Relaxed structures: Ni4CdGe

In Ni4CdGe, every Cd atom was replaced by Mg or Hg. Each began in the structure of Ni4CdGe, and the atoms and the lattice relaxed within its symmetry.

Ni4CdGe (P-6m2), unstable to distortion according to a learned potential, relaxed in WC (SIESTA):
{"group": "P-6m2", "cell": {"a": 4.133, "c": 5.051}, "sites": [["Cd", "1c", "1/3", "2/3", 0], ["Ge", "1b", 0, 0, 0.5], ["Ni", "1a", 0, 0, 0], ["Ni", "1d", "1/3", "2/3", 0.5], ["Ni", "2i", "2/3", "1/3", 0.2564]]}

Ni4MgGe (P-6m2), unstable to distortion according to a learned potential, relaxed in WC (SIESTA):
{"group": "P-6m2", "cell": {"a": 4.064, "c": 4.97}, "sites": [["Ge", "1b", 0, 0, 0.5], ["Mg", "1c", "1/3", "2/3", 0], ["Ni", "1a", 0, 0, 0], ["Ni", "1d", "1/3", "2/3", 0.5], ["Ni", "2i", "2/3", "1/3", 0.252]]}

Ni4HgGe (P-6m2), unstable to distortion according to a learned potential, relaxed in WC (SIESTA):
{"group": "P-6m2", "cell": {"a": 4.155, "c": 5.063}, "sites": [["Ge", "1b", 0, 0, 0.5], ["Hg", "1c", "1/3", "2/3", 0], ["Ni", "1a", 0, 0, 0], ["Ni", "1d", "1/3", "2/3", 0.5], ["Ni", "2i", "2/3", "1/3", 0.2578]]}
